Relaxed structures: Ga5Al3TeSe7

Hydrostatic pressure was applied to Ga5Al3TeSe7. The atoms and the lattice relaxed at each pressure.

Ga5Al3TeSe7 (P3m1), at 1.5 GPa, relaxed in HSE06+D3 (VASP):
{"group": "P3m1", "cell": {"a": 3.759, "c": 31.918}, "sites": [["Al", "1a", 0, 0, 0.0403], ["Al", "1a", 0, 0, 0.545], ["Al", "1a", 0, 0, 0.9603], ["Ga", "1a", 0, 0, 0.4678], ["Ga", "1b", "1/3", "2/3", 0.2093], ["Ga", "1b", "1/3", "2/3", 0.2856], ["Ga", "1c", "2/3", "1/3", 0.7137], ["Ga", "1c", "2/3", "1/3", 0.79], ["Se", "1a", 0, 0, 0.1735], ["Se", "1a", 0, 0, 0.3214], ["Se", "1a", 0, 0, 0.678], ["Se", "1a", 0, 0, 0.8258], ["Se", "1b", "1/3", "2/3", 0.5798], ["Se", "1c", "2/3", "1/3", 0.0753], ["Se", "1c", "2/3", "1/3", 0.9252], ["Te", "1b", "1/3", "2/3", 0.424]]}

Ga5Al3TeSe7 (P3m1), at 1.5 GPa, relaxed in rev-vdW-DF2 (VASP):
{"group": "P3m1", "cell": {"a": 3.786, "c": 31.618}, "sites": [["Al", "1a", 0, 0, 0.0408], ["Al", "1a", 0, 0, 0.5455], ["Al", "1a", 0, 0, 0.9599], ["Ga", "1a", 0, 0, 0.4676], ["Ga", "1b", "1/3", "2/3", 0.2087], ["Ga", "1b", "1/3", "2/3", 0.2858], ["Ga", "1c", "2/3", "1/3", 0.7133], ["Ga", "1c", "2/3", "1/3", 0.7903], ["Se", "1a", 0, 0, 0.1717], ["Se", "1a", 0, 0, 0.3229], ["Se", "1a", 0, 0, 0.6763], ["Se", "1a", 0, 0, 0.8274], ["Se", "1b", "1/3", "2/3", 0.5815], ["Se", "1c", "2/3", "1/3", 0.0771], ["Se", "1c", "2/3", "1/3", 0.9236], ["Te", "1b", "1/3", "2/3", 0.4226]]}

Ga5Al3TeSe7 (P3m1), at 1.5 GPa, relaxed in r2SCAN+D3(BJ) (VASP):
{"group": "P3m1", "cell": {"a": 3.759, "c": 31.654}, "sites": [["Al", "1a", 0, 0, 0.0406], ["Al", "1a", 0, 0, 0.5454], ["Al", "1a", 0, 0, 0.96], ["Ga", "1a", 0, 0, 0.468], ["Ga", "1b", "1/3", "2/3", 0.209], ["Ga", "1b", "1/3", "2/3", 0.2853], ["Ga", "1c", "2/3", "1/3", 0.7136], ["Ga", "1c", "2/3", "1/3", 0.79], ["Se", "1a", 0, 0, 0.173], ["Se", "1a", 0, 0, 0.3215], ["Se", "1a", 0, 0, 0.6776], ["Se", "1a", 0, 0, 0.8261], ["Se", "1b", "1/3", "2/3", 0.5805], ["Se", "1c", "2/3", "1/3", 0.0759], ["Se", "1c", "2/3", "1/3", 0.9246], ["Te", "1b", "1/3", "2/3", 0.4239]]}

Ga5Al3TeSe7 (P3m1), at 3 GPa, relaxed in HSE06+D3 (VASP):
{"group": "P3m1", "cell": {"a": 3.73, "c": 31.238}, "sites": [["Al", "1a", 0, 0, 0.0409], ["Al", "1a", 0, 0, 0.5456], ["Al", "1a", 0, 0, 0.9597], ["Ga", "1a", 0, 0, 0.4672], ["Ga", "1b", "1/3", "2/3", 0.2084], ["Ga", "1b", "1/3", "2/3", 0.2859], ["Ga", "1c", "2/3", "1/3", 0.7134], ["Ga", "1c", "2/3", "1/3", 0.7908], ["Se", "1a", 0, 0, 0.1718], ["Se", "1a", 0, 0, 0.3227], ["Se", "1a", 0, 0, 0.6767], ["Se", "1a", 0, 0, 0.8275], ["Se", "1b", "1/3", "2/3", 0.5814], ["Se", "1c", "2/3", "1/3", 0.0769], ["Se", "1c", "2/3", "1/3", 0.9238], ["Te", "1b", "1/3", "2/3", 0.4223]]}

Ga5Al3TeSe7 (P3m1), at 3 GPa, relaxed in rev-vdW-DF2 (VASP):
{"group": "P3m1", "cell": {"a": 3.754, "c": 31.079}, "sites": [["Al", "1a", 0, 0, 0.0413], ["Al", "1a", 0, 0, 0.546], ["Al", "1a", 0, 0, 0.9595], ["Ga", "1a", 0, 0, 0.4673], ["Ga", "1b", "1/3", "2/3", 0.2082], ["Ga", "1b", "1/3", "2/3", 0.286], ["Ga", "1c", "2/3", "1/3", 0.713], ["Ga", "1c", "2/3", "1/3", 0.7908], ["Se", "1a", 0, 0, 0.1704], ["Se", "1a", 0, 0, 0.324], ["Se", "1a", 0, 0, 0.6752], ["Se", "1a", 0, 0, 0.8286], ["Se", "1b", "1/3", "2/3", 0.5829], ["Se", "1c", "2/3", "1/3", 0.0783], ["Se", "1c", "2/3", "1/3", 0.9224], ["Te", "1b", "1/3", "2/3", 0.4213]]}

Ga5Al3TeSe7 (P3m1), at 3 GPa, relaxed in r2SCAN+D3(BJ) (VASP):
{"group": "P3m1", "cell": {"a": 3.731, "c": 31.099}, "sites": [["Al", "1a", 0, 0, 0.0409], ["Al", "1a", 0, 0, 0.5457], ["Al", "1a", 0, 0, 0.9594], ["Ga", "1a", 0, 0, 0.4674], ["Ga", "1b", "1/3", "2/3", 0.2088], ["Ga", "1b", "1/3", "2/3", 0.286], ["Ga", "1c", "2/3", "1/3", 0.7133], ["Ga", "1c", "2/3", "1/3", 0.7905], ["Se", "1a", 0, 0, 0.172], ["Se", "1a", 0, 0, 0.3229], ["Se", "1a", 0, 0, 0.6765], ["Se", "1a", 0, 0, 0.8274], ["Se", "1b", "1/3", "2/3", 0.5815], ["Se", "1c", "2/3", "1/3", 0.077], ["Se", "1c", "2/3", "1/3", 0.9232], ["Te", "1b", "1/3", "2/3", 0.4224]]}

Ga5Al3TeSe7 (P3m1), at 6 GPa, relaxed in HSE06+D3 (VASP):
{"group": "P3m1", "cell": {"a": 3.678, "c": 30.433}, "sites": [["Al", "1a", 0, 0, 0.0416], ["Al", "1a", 0, 0, 0.5464], ["Al", "1a", 0, 0, 0.9591], ["Ga", "1a", 0, 0, 0.4668], ["Ga", "1b", "1/3", "2/3", 0.2078], ["Ga", "1b", "1/3", "2/3", 0.2864], ["Ga", "1c", "2/3", "1/3", 0.7127], ["Ga", "1c", "2/3", "1/3", 0.7913], ["Se", "1a", 0, 0, 0.1699], ["Se", "1a", 0, 0, 0.3245], ["Se", "1a", 0, 0, 0.6748], ["Se", "1a", 0, 0, 0.8293], ["Se", "1b", "1/3", "2/3", 0.5834], ["Se", "1c", "2/3", "1/3", 0.0787], ["Se", "1c", "2/3", "1/3", 0.9219], ["Te", "1b", "1/3", "2/3", 0.4204]]}

Ga5Al3TeSe7 (P3m1), at 6 GPa, relaxed in rev-vdW-DF2 (VASP):
{"group": "P3m1", "cell": {"a": 3.698, "c": 30.389}, "sites": [["Al", "1a", 0, 0, 0.0418], ["Al", "1a", 0, 0, 0.5466], ["Al", "1a", 0, 0, 0.959], ["Ga", "1a", 0, 0, 0.467], ["Ga", "1b", "1/3", "2/3", 0.2077], ["Ga", "1b", "1/3", "2/3", 0.2863], ["Ga", "1c", "2/3", "1/3", 0.7125], ["Ga", "1c", "2/3", "1/3", 0.7911], ["Se", "1a", 0, 0, 0.1689], ["Se", "1a", 0, 0, 0.3255], ["Se", "1a", 0, 0, 0.6737], ["Se", "1a", 0, 0, 0.8301], ["Se", "1b", "1/3", "2/3", 0.5846], ["Se", "1c", "2/3", "1/3", 0.0799], ["Se", "1c", "2/3", "1/3", 0.9208], ["Te", "1b", "1/3", "2/3", 0.4197]]}

Ga5Al3TeSe7 (P3m1), at 6 GPa, relaxed in r2SCAN+D3(BJ) (VASP):
{"group": "P3m1", "cell": {"a": 3.681, "c": 30.386}, "sites": [["Al", "1a", 0, 0, 0.0416], ["Al", "1a", 0, 0, 0.5465], ["Al", "1a", 0, 0, 0.959], ["Ga", "1a", 0, 0, 0.4673], ["Ga", "1b", "1/3", "2/3", 0.208], ["Ga", "1b", "1/3", "2/3", 0.2862], ["Ga", "1c", "2/3", "1/3", 0.7127], ["Ga", "1c", "2/3", "1/3", 0.7909], ["Se", "1a", 0, 0, 0.1701], ["Se", "1a", 0, 0, 0.3242], ["Se", "1a", 0, 0, 0.6749], ["Se", "1a", 0, 0, 0.8288], ["Se", "1b", "1/3", "2/3", 0.5834], ["Se", "1c", "2/3", "1/3", 0.0787], ["Se", "1c", "2/3", "1/3", 0.9218], ["Te", "1b", "1/3", "2/3", 0.4209]]}
